Relaxed structures: Pb2SSe

In Pb2SSe, a fraction x of the Pb atoms was replaced by Sn. Every composition used one cell of 8 atoms with 4 of these sites, and the atoms and the lattice relaxed.

Pb2SSe (C2/m), relaxed in r2SCAN+rVV10+SOC (our DFT code):
{"group": "C2/m", "cell": {"a": 14.139, "b": 4.261, "c": 7.377, "beta": 99.99}, "sites": [["Pb", "2b", 0, 0.5, 0], ["Pb", "2c", 0, 0, 0.5], ["Pb", "4i", 0.2462, 0.5, 0.7611], ["S", "4i", 0.1216, 0, 0.8744], ["Se", "4i", 0.1285, 0.5, 0.3755]]}

SnPb3S2Se2 (Cm), relaxed in PBEsol (our DFT code):
{"group": "Cm", "cell": {"a": 13.99, "b": 4.216, "c": 7.3, "beta": 99.97}, "sites": [["Pb", "2a", 0.003, 0, 0.502], ["Pb", "2a", 0.2465, 0.5, 0.7648], ["Pb", "2a", 0.4983, 0, 0.0013], ["S", "2a", 0.1213, 0, 0.8771], ["S", "2a", 0.3746, 0.5, 0.1283], ["Se", "2a", 0.1318, 0.5, 0.3692], ["Se", "2a", 0.3698, 0, 0.6161], ["Sn", "2a", 0.2548, 0, 0.2413]]}

SnPbSSe (Cm), relaxed in r2SCAN (our DFT code):
{"group": "Cm", "cell": {"a": 14.418, "b": 4.23, "c": 7.302, "beta": 98.47}, "sites": [["Pb", "2a", 0.0036, 0.5, 0.005], ["Pb", "2a", 0.2523, 0.5, 0.7661], ["S", "2a", 0.1085, 0, 0.8532], ["S", "2a", 0.3673, 0.5, 0.1241], ["Se", "2a", 0.1231, 0.5, 0.373], ["Se", "2a", 0.3662, 0, 0.6126], ["Sn", "2a", 0.0133, 0, 0.511], ["Sn", "2a", 0.2658, 0, 0.2551]]}

SnPbSSe (Cm), relaxed in PBEsol (our DFT code):
{"group": "Cm", "cell": {"a": 13.911, "b": 4.187, "c": 7.257, "beta": 99.8}, "sites": [["Pb", "2a", 0.2487, 0.5, 0.7668], ["Pb", "2a", 0.4984, 0, 0.0041], ["S", "2a", 0.1175, 0, 0.8636], ["S", "2a", 0.3744, 0.5, 0.131], ["Se", "2a", 0.1286, 0.5, 0.3724], ["Se", "2a", 0.3725, 0, 0.6103], ["Sn", "2a", 0.005, 0, 0.5063], ["Sn", "2a", 0.2549, 0, 0.2455]]}

SnPbSSe (Cm), relaxed in r2SCAN+rVV10+SOC (our DFT code):
{"group": "Cm", "cell": {"a": 14.156, "b": 4.202, "c": 7.271, "beta": 99.07}, "sites": [["Pb", "2a", 0.248, 0, 0.2333], ["Pb", "2a", 0.4973, 0, 0.9943], ["S", "2a", 0.1309, 0, 0.872], ["S", "2a", 0.3885, 0.5, 0.144], ["Se", "2a", 0.1313, 0.5, 0.3902], ["Se", "2a", 0.3754, 0, 0.6273], ["Sn", "2a", 0.2384, 0.5, 0.7489], ["Sn", "2a", 0.4902, 0.5, 0.49]]}

SnPbSSe (Cm), relaxed in LDA (CP2K):
{"group": "Cm", "cell": {"a": 13.741, "b": 4.138, "c": 7.172, "beta": 99.83}, "sites": [["Pb", "2a", 0.0012, 0.5, 0.9955], ["Pb", "2a", 0.2507, 0, 0.2331], ["S", "2a", 0.1254, 0, 0.8722], ["S", "2a", 0.3819, 0.5, 0.1356], ["Se", "2a", 0.1279, 0.5, 0.3882], ["Se", "2a", 0.372, 0, 0.6286], ["Sn", "2a", 0.2456, 0.5, 0.7546], ["Sn", "2a", 0.4953, 0.5, 0.4922]]}

Sn3PbS2Se2 (C2/m), relaxed in PBEsol (our DFT code):
{"group": "C2/m", "cell": {"a": 13.811, "b": 4.16, "c": 7.205, "beta": 99.96}, "sites": [["Pb", "2b", 0, 0.5, 0], ["S", "4i", 0.1247, 0, 0.8685], ["Se", "4i", 0.1296, 0.5, 0.3814], ["Sn", "2c", 0, 0, 0.5], ["Sn", "4i", 0.2477, 0.5, 0.7613]]}

Sn2SSe (C2/m), relaxed in r2SCAN+rVV10+SOC (our DFT code):
{"group": "C2/m", "cell": {"a": 13.808, "b": 4.159, "c": 7.184, "beta": 99.84}, "sites": [["S", "4i", 0.1206, 0, 0.8731], ["Se", "4i", 0.1291, 0.5, 0.3758], ["Sn", "2b", 0, 0.5, 0], ["Sn", "2c", 0, 0, 0.5], ["Sn", "4i", 0.2455, 0.5, 0.7607]]}
